Relaxed structures: Sc5SnBi4

Films of Sc5SnBi4 were cut with (001) or (100) faces. Each has the bulk's composition, and bare surfaces. Indices refer to the conventional cell of the ordered crystal (I4/m). On the cubic axes of the simpler crystal in which Sn and Bi aren't told apart, (001) is of the type {100} and (100) is of the type {310}. The in-plane lattice was held at the bulk's, and all atoms relaxed.

The (001) surface of Sc5SnBi4 (I4/m), 8.9 Å film, relaxed in r2SCAN:
30
Lattice="9.4695 0 0 0 9.4695 0 0 0 18.9164" pbc="T T F"
Bi 5.682 1.886 6.322
Bi 1.886 3.788 6.322
Bi 7.584 5.682 6.322
Bi 3.788 7.584 6.322
Sn 0 0 6.414
Sc 2.819 0.942 6.566
Sc 8.528 2.819 6.566
Sc 4.735 4.735 6.622
Sc 0.942 6.651 6.566
Sc 6.651 8.528 6.566
Sc 0 0 9.458
Bi 2.858 0.925 9.458
Sc 5.678 1.953 9.458
Bi 8.544 2.858 9.458
Sc 1.953 3.792 9.458
Sn 4.735 4.735 9.458
Sc 7.516 5.678 9.458
Bi 0.925 6.611 9.458
Sc 3.792 7.516 9.458
Bi 6.611 8.544 9.458
Sc 4.735 4.735 12.295
Sc 2.819 0.942 12.35
Sc 8.528 2.819 12.35
Sc 0.942 6.651 12.35
Sc 6.651 8.528 12.35
Sn 0 0 12.502
Bi 5.682 1.886 12.594
Bi 1.886 3.788 12.594
Bi 7.584 5.682 12.594
Bi 3.788 7.584 12.594

The (001) surface of Sc5SnBi4 (I4/m), 8.9 Å film, relaxed in PBEsol:
30
Lattice="9.3559 0 0 0 9.3559 0 0 0 18.9164" pbc="T T F"
Sn 0 0 6.447
Bi 5.613 1.862 6.353
Bi 1.862 3.743 6.353
Bi 7.494 5.613 6.353
Bi 3.743 7.494 6.353
Sc 2.785 0.934 6.589
Sc 8.422 2.785 6.589
Sc 4.678 4.678 6.64
Sc 0.934 6.571 6.589
Sc 6.571 8.422 6.589
Sc 0 0 9.458
Bi 2.828 0.912 9.458
Sc 5.614 1.929 9.458
Bi 8.444 2.828 9.458
Sc 1.929 3.742 9.458
Sn 4.678 4.678 9.458
Sc 7.427 5.614 9.458
Bi 0.912 6.528 9.458
Sc 3.742 7.427 9.458
Bi 6.528 8.444 9.458
Sc 2.785 0.934 12.328
Sc 8.422 2.785 12.328
Sc 4.678 4.678 12.276
Sc 0.934 6.571 12.328
Sc 6.571 8.422 12.328
Sn 0 0 12.47
Bi 5.613 1.862 12.564
Bi 1.862 3.743 12.564
Bi 7.494 5.613 12.564
Bi 3.743 7.494 12.564

The (100) surface of Sc5SnBi4 (I4/m), 9.4 Å film, relaxed in r2SCAN:
20
Lattice="9.4695 0 0 0 5.9878 0 0 0 21.5155" pbc="T T F"
Bi 8.541 0 6.308
Sc 8.732 2.994 6.771
Bi 2.044 2.994 7.305
Sc 1.872 0 7.527
Sn 4.7 0 8.319
Sc 4.695 2.994 8.514
Sc 7.523 0 9.157
Bi 7.532 2.994 9.398
Bi 0.919 0 10.262
Sc 0.956 2.994 10.282
Sc 3.779 0 11.233
Bi 3.816 2.994 11.254
Bi 6.672 0 12.118
Sc 6.681 2.994 12.358
Sc 0.039 0 13.002
Sn 0.035 2.994 13.196
Sc 2.862 2.994 13.989
Bi 2.691 0 14.21
Sc 5.473 0 14.744
Bi 5.664 2.994 15.208

The (100) surface of Sc5SnBi4 (I4/m), 9.4 Å film, relaxed in PBEsol:
20
Lattice="9.3559 0 0 0 5.9164 0 0 0 21.5155" pbc="T T F"
Bi 8.42 0 6.354
Sc 8.609 2.958 6.831
Bi 2.031 2.958 7.314
Sc 1.834 0 7.567
Sn 4.641 0 8.361
Sc 4.657 2.958 8.515
Sc 7.446 0 9.176
Bi 7.443 2.958 9.447
Bi 0.899 0 10.281
Sc 0.962 2.958 10.269
Sc 3.716 0 11.247
Bi 3.779 2.958 11.234
Bi 6.591 0 12.068
Sc 6.587 2.958 12.34
Sc 0.021 0 13
Sn 0.037 2.958 13.155
Sc 2.843 2.958 13.949
Bi 2.647 0 14.202
Sc 5.425 0 14.685
Bi 5.614 2.958 15.161
